Tetragonal CoPtSi4 from first principles

This crystal was modelled from CoNiSi4 (I41/amd; itself made from NiSi2 by substitution) by replacing Ni by Pt.

PBEsol: plane-wave DFT (VASP), gave the structure
MACE-MPA-0: machine-learned potential, relaxed for itself

Computing times, on virtual CPUs of a shared server
Method | k-points | One run
PBEsol (VASP) | 8×8×8 | not given
TPSS (Quantum ESPRESSO) | 8×8×8 | 14 min on 16 CPUs
MACE-MPA-0 | n/a | under 1 s on 1 CPU
One run is the wall time to compute the 12-atom cell from scratch, at fixed geometry with those k-points, plus any analysis of its bands, orbitals and charges, which differs between methods.

The density of states is a broadened average over interpolated bands, and can be 20% or more from the value at the Fermi level itself. The properties listed below are for a state with no moment on Co.

The crystal is tetragonal (I41/amd). Its primitive cell in POSCAR format:
CoPtSi4
1.0
-2.8102 2.8102 5.3495
2.8102 -2.8102 5.3495
2.8102 2.8102 -5.3495
Si Co Pt
8 2 2
Direct
0.375 0.4 0.525
0.15 0.125 0.525
0.15 0.625 0.025
0.875 0.4 0.025
0.875 0.85 0.475
0.6 0.625 0.475
0.6 0.125 0.975
0.375 0.85 0.975
0.5 0.5 0
0.25 0.75 0.5
0 0 0
0.75 0.25 0.5

Formation energy (eV/atom): PBEsol gives −0.566, MACE-MPA-0 gives −0.451
Volume per atom (Å³): PBEsol gives 14.08, MACE-MPA-0 gives 14.57
Bulk modulus (GPa): MACE-MPA-0 gives 156
Density of states within 0.4 eV of E_F (states/eV per atom): PBEsol gives 0.21

It has no band gap in PBEsol.

At 0 K, MACE-MPA-0 finds no imaginary vibration at the zone centre.